Crystal record: AgIn5 (P-62m)

AgIn5 was built from AgZn5 (P-62m) by replacing Zn by In.

Method
We optimised the atoms and lattice with plane-wave r2SCAN in our DFT code, keeping the symmetry. For comparison we relaxed it with the hybrid HSE06 (our DFT code).

Computing times, on virtual CPUs of a shared Intel Xeon server
Method | k-points | One run
r2SCAN (our DFT code) | 9×9×9 | 2.2 min on 1 CPU
r2SCAN+SOC (our DFT code) | 9×9×9 | 2.9 min on 2 CPUs
HSE06 (our DFT code) | 7×7×7 | 1.9 min on 6 CPUs
One run is the wall time to compute the 6-atom cell from scratch, at fixed geometry with those k-points, plus any analysis of its bands, orbitals and charges, which differs between methods.

The plasma energy is the unscreened one, from the bands' slopes on the Fermi surface, which was sampled on a fine grid of its own, and not on the k-mesh. It is not the plasmon's energy, which is shifted by transitions between bands. Among metals that have been measured, Drude fits to optical data mostly come within 10% of such values for simple and noble metals. They are up to about 40% lower for transition metals and their compounds, and lower still for strongly correlated ones. The mean over directions is a root mean square. The product ρλ of resistivity and mean free path follows from the Fermi surface alone, which was sampled on a fine grid of its own, and not on the k-mesh. It assumes one mean free path λ for all electrons, and gives neither ρ nor λ by itself. The smaller it is, the less resistivity a thin film's or wire's surfaces add. As a guide to real films it is rough: among metals that have been measured, fits to resistivity against thickness match it for some, and are larger for most, at times tenfold. The mean over directions is a harmonic one. HSE06 tends to make a metal's bands too wide and its moments too large, so a GGA is often nearer to measurement.

Structure
data_AgIn5
_symmetry_space_group_name_H-M 'P-62m'
_symmetry_Int_Tables_number 189
_cell_length_a 5.612
_cell_length_b 5.612
_cell_length_c 5.401
_cell_angle_alpha 90
_cell_angle_beta 90
_cell_angle_gamma 120
loop_
_atom_site_label
_atom_site_fract_x
_atom_site_fract_y
_atom_site_fract_z
In1 0.3333 0.6667 0
In2 0 0.3227 0.5
Ag1 0 0 0

Stability
At 0 K, PBEsol in our DFT code finds an imaginary vibration in a supercell of 48 atoms, which may only come from too few k-points. In r2SCAN it is unstable against its elements.

Properties
Property | r2SCAN | HSE06
Formation energy (eV/atom) | 0.058 | 0.042
Volume per atom (Å³) | 24.56 | 25.09
Drude plasma energy (mean over directions), in eV | 8.31 | n/a
Resistivity times mean free path, ρλ (mean over directions), in 10⁻¹⁶ Ω m² | 9.17 | n/a

It has no band gap in r2SCAN, and the states at the Fermi level are mainly In p and In s. It has none in HSE06 either. PBEsol+D3(BJ) in the program VASP disagrees on the volume per atom, giving 22.58 Å³. BEEF-vdW in the program VASP disagrees on the volume per atom, giving 26.85 Å³. The machine-learned potential SevenNet-0 has no result, as it relaxes the parent to another structure.